Relaxed structures: Zn4GeSiO8

A uniaxial stress strained Zn4GeSiO8 along [001]. Positive strain is tensile. The atoms and the rest of the lattice relaxed, so that the only stress is the imposed one.

Zn4GeSiO8 (I-4), -0.75% uniaxial strain along [001], relaxed in PBEsol (Quantum ESPRESSO):
{"group": "I-4", "cell": {"a": 7.099, "c": 6.482}, "sites": [["Ge", "2b", 0, 0, 0.5], ["O", "8g", 0.0157, 0.2066, 0.6496], ["O", "8g", 0.0164, 0.3054, 0.1121], ["Si", "2c", 0, 0.5, 0.25], ["Zn", "8g", 0.1552, 0.7514, 0.8818]]}

Zn4GeSiO8 (I-4), +0.75% uniaxial strain along [001], relaxed in PBEsol (Quantum ESPRESSO):
{"group": "I-4", "cell": {"a": 7.055, "c": 6.58}, "sites": [["Ge", "2b", 0, 0, 0.5], ["O", "8g", 0.014, 0.2075, 0.6485], ["O", "8g", 0.015, 0.3046, 0.1129], ["Si", "2c", 0, 0.5, 0.25], ["Zn", "8g", 0.1532, 0.7512, 0.8815]]}

Zn4GeSiO8 (I-4), +1.5% uniaxial strain along [001], relaxed in PBEsol (Quantum ESPRESSO):
{"group": "I-4", "cell": {"a": 7.033, "c": 6.629}, "sites": [["Ge", "2b", 0, 0, 0.5], ["O", "8g", 0.0132, 0.208, 0.6479], ["O", "8g", 0.0143, 0.3042, 0.1133], ["Si", "2c", 0, 0.5, 0.25], ["Zn", "8g", 0.1521, 0.7512, 0.8814]]}

Zn4GeSiO8 (I-4), +1.5% uniaxial strain along [001], other dimensions held, relaxed in PBEsol (Quantum ESPRESSO):
{"group": "I-4", "cell": {"a": 7.076, "c": 6.629}, "sites": [["Ge", "2b", 0, 0, 0.5], ["O", "8g", 0.0153, 0.2063, 0.6492], ["O", "8g", 0.016, 0.3057, 0.1123], ["Si", "2c", 0, 0.5, 0.25], ["Zn", "8g", 0.1519, 0.7511, 0.8813]]}
